Relaxed structures: La3In4Cl

Biaxial strain was applied to La3In4Cl in the (100) plane. Positive strain is tensile. Indices refer to the conventional cell of the ordered crystal (I4/mcm). The atoms and the rest of the lattice relaxed, so that the only stress is the imposed one.

La3In4Cl (I4/mcm), -1.5% biaxial strain in the (100) plane, relaxed in PBEsol (VASP):
{"group": "Ibam", "cell": {"a": 8.494, "b": 8.697, "c": 11.467}, "sites": [["Cl", "4c", 0, 0, 0], ["In", "16k", 0.1454, 0.3556, 0.1878], ["La", "4a", 0, 0, 0.25], ["La", "8j", 0.162, 0.3426, 0.5]]}

La3In4Cl (I4/mcm), -3% biaxial strain in the (100) plane, relaxed in PBEsol (VASP):
{"group": "Ibam", "cell": {"a": 8.365, "b": 8.783, "c": 11.292}, "sites": [["Cl", "4c", 0, 0, 0], ["In", "16k", 0.146, 0.3559, 0.1874], ["La", "4a", 0, 0, 0.25], ["La", "8j", 0.1642, 0.3457, 0.5]]}

La3In4Cl (I4/mcm), -4.5% biaxial strain in the (100) plane, relaxed in PBEsol (VASP):
{"group": "Ibam", "cell": {"a": 8.235, "b": 8.885, "c": 11.118}, "sites": [["Cl", "4c", 0, 0, 0], ["In", "16k", 0.1468, 0.3563, 0.1867], ["La", "4a", 0, 0, 0.25], ["La", "8j", 0.1665, 0.3488, 0.5]]}

La3In4Cl (I4/mcm), -4.5% biaxial strain in the (100) plane, other dimensions held, relaxed in PBEsol (VASP):
{"group": "Ibam", "cell": {"a": 8.235, "b": 8.623, "c": 11.118}, "sites": [["Cl", "4c", 0, 0, 0], ["In", "16k", 0.146, 0.3558, 0.1866], ["La", "4a", 0, 0, 0.25], ["La", "8j", 0.1632, 0.3451, 0.5]]}
